Relaxed structures: PtSeTe

In PtSeTe, one Pt atom in 9 was replaced by Al, Cr or Sb. All runs used one cell of 27 atoms, in which the atoms and the lattice relaxed.

PtSeTe (P3m1), relaxed in rev-vdW-DF2 (VASP):
{"group": "P3m1", "cell": {"a": 3.939, "c": 5.058}, "sites": [["Pt", "1c", "2/3", "1/3", 0.0086], ["Se", "1b", "1/3", "2/3", 0.2588], ["Te", "1a", 0, 0, 0.7325]]}

Al substituting for Pt in PtSeTe (P3m1), 1 in 9, relaxed in rev-vdW-DF2 (VASP):
{"group": "R3m", "cell": {"a": 11.751, "c": 15.503}, "sites": [["Al", "3a", 0, 0, 0.9004], ["Pt", "3a", 0, 0, 0.2239], ["Pt", "3a", 0, 0, 0.5583], ["Pt", "18c", 0.0001, 0.3326, 0.8914], ["Se", "9b", 0.2221, 0.4441, 0.973], ["Se", "9b", 0.2221, 0.4442, 0.3077], ["Se", "9b", 0.2222, 0.1111, 0.9763], ["Te", "9b", 0.11, 0.555, 0.8002], ["Te", "9b", 0.1104, 0.2209, 0.7984], ["Te", "9b", 0.1107, 0.5554, 0.1341]]}

Cr substituting for Pt in PtSeTe (P3m1), 1 in 9, spin-polarized, relaxed in rev-vdW-DF2 (VASP):
{"group": "R3m", "cell": {"a": 11.749, "c": 15.385}, "sites": [["Cr", "3a", 0, 0, 0.8986], ["Pt", "3a", 0, 0, 0.2239], ["Pt", "3a", 0, 0, 0.5589], ["Pt", "18c", 0.0001, 0.3325, 0.8915], ["Se", "9b", 0.2187, 0.1094, 0.9749], ["Se", "9b", 0.2218, 0.4437, 0.9734], ["Se", "9b", 0.2221, 0.4441, 0.3083], ["Te", "9b", 0.1082, 0.2164, 0.7996], ["Te", "9b", 0.1101, 0.5551, 0.7998], ["Te", "9b", 0.1106, 0.5553, 0.1339]]}

Sb substituting for Pt in PtSeTe (P3m1), 1 in 9, relaxed in rev-vdW-DF2 (VASP):
{"group": "R3m", "cell": {"a": 11.88, "c": 15.386}, "sites": [["Pt", "3a", 0, 0, 0.2229], ["Pt", "3a", 0, 0, 0.5572], ["Pt", "18c", 0.0026, 0.3339, 0.2241], ["Sb", "3a", 0, 0, 0.9047], ["Se", "9b", 0.211, 0.422, 0.6503], ["Se", "9b", 0.2206, 0.1103, 0.3066], ["Se", "9b", 0.2221, 0.4442, 0.3062], ["Te", "9b", 0.1017, 0.5508, 0.4619], ["Te", "9b", 0.1105, 0.2211, 0.4657], ["Te", "9b", 0.1107, 0.5554, 0.7993]]}
